Computed properties of Nb2IrNiSi2 (R-3m)

This crystal was built from W2CoNiSi2 (R-3m; itself made from CoSi2 by substitution) by replacing W by Nb, then replacing Co by Ir.

How was it computed?
Structure relaxed by PBEsol in the program VASP. Relaxed separately: the machine-learned potential MACE-MPA-0.

Computing times, on virtual CPUs of a shared server
Method | k-points | One run
PBEsol (VASP) | 12×12×12 | 3.9 min on 1 CPU
TPSS (VASP) | 12×12×12 | 5.9 min on 4 CPUs
MACE-MPA-0 | n/a | under 1 s on 1 CPU
One run is the wall time to compute the 6-atom cell from scratch, at fixed geometry with those k-points, plus any analysis of its bands, orbitals and charges, which differs between methods.

A machine-learned potential finds that this structure, once disturbed, distorts and gains at least 87 meV per atom. The density of states is a broadened average over interpolated bands, and can be 20% or more from the value at the Fermi level itself. The properties listed below are for a state with no moment on Ni.

What does the calculation predict?
Formation energy (eV/atom): PBEsol gives −0.201, MACE-MPA-0 gives −0.218
Volume per atom (Å³): PBEsol gives 16.29, MACE-MPA-0 gives 16.40
Bulk modulus (GPa): MACE-MPA-0 gives 134
Density of states at E_F (states/eV per atom): PBEsol gives 0.42

It has no band gap in PBEsol, and the states at the Fermi level are mainly Nb d and Ni d.

What is known of its stability?
At 0 K, MACE-MPA-0 finds it unstable, with imaginary vibration in a supercell of 24 atoms (down to 45i cm⁻¹).

Where are the atoms?
{"space_group": "R-3m (No. 166, hexagonal axes)", "abc_angstrom": [3.88, 3.88, 22.497], "angles": [90, 90, 120], "sites": [["Si", "6c", 0, 0, 0.1288], ["Ir", "3a", 0, 0, 0], ["Ni", "3b", 0, 0, 0.5], ["Nb", "6c", 0, 0, 0.3861]]}